Relaxed structures: MgLaSn

Films of MgLaSn were cut with (001) or (100) faces. Each has the bulk's composition, and bare surfaces. Indices refer to the conventional cell of the ordered crystal (I4/mmm). The in-plane lattice was held at the bulk's, and all atoms relaxed.

MgLaSn (I4/mmm), relaxed in r2SCAN+SOC:
{"group": "I4/mmm", "cell": {"a": 4.58, "c": 16.573}, "sites": [["La", "4e", 0, 0, 0.1648], ["Mg", "4c", 0, 0.5, 0], ["Sn", "4e", 0, 0, 0.3706]]}

The (001) surface of MgLaSn (I4/mmm), 8.2 Å film, relaxed in r2SCAN:
6
Lattice="4.5806 0 0 0 4.5806 0 0 0 18.4097" pbc="T T F"
La 2.29 2.29 6.554
Sn 0 0 7.043
Mg 2.29 0 9.205
Mg 0 2.29 9.205
Sn 0 0 11.367
La 2.29 2.29 11.856

The (001) surface of MgLaSn (I4/mmm), 8.2 Å film, relaxed in PBEsol:
6
Lattice="4.5291 0 0 0 4.5291 0 0 0 18.4097" pbc="T T F"
La 2.265 2.265 6.585
Sn 0 0 7.056
Mg 2.265 0 9.205
Mg 0 2.265 9.205
Sn 0 0 11.354
La 2.265 2.265 11.825

The (001) surface of MgLaSn (I4/mmm), 8.2 Å film, relaxed in r2SCAN+SOC:
6
Lattice="4.5798 0 0 0 4.5798 0 0 0 18.4097" pbc="T T F"
La 2.29 2.29 6.555
Sn 0 0 7.045
Mg 2.29 0 9.205
Mg 0 2.29 9.205
Sn 0 0 11.365
La 2.29 2.29 11.855

The (100) surface of MgLaSn (I4/mmm), 9.1 Å film, relaxed in r2SCAN+SOC:
24
Lattice="16.5731 0 0 0 4.5798 0 0 0 19.7937" pbc="T T F"
Mg 8.287 0 6.418
La 5.45 2.29 6.416
La 11.123 2.29 6.416
Mg 0 0 6.615
Sn 2.083 2.29 6.64
Sn 14.49 2.29 6.64
Sn 6.089 0 8.559
Sn 10.484 0 8.559
Mg 8.287 2.29 8.639
La 2.744 0 8.87
La 13.83 0 8.87
Mg 0 2.29 8.854
Mg 8.287 0 10.94
La 5.543 2.29 10.924
La 11.03 2.29 10.924
Mg 0 0 11.155
Sn 2.197 2.29 11.235
Sn 14.376 2.29 11.235
Sn 6.204 0 13.153
Sn 10.37 0 13.153
Mg 8.287 2.29 13.178
La 2.836 0 13.377
La 13.737 0 13.377
Mg 0 2.29 13.376
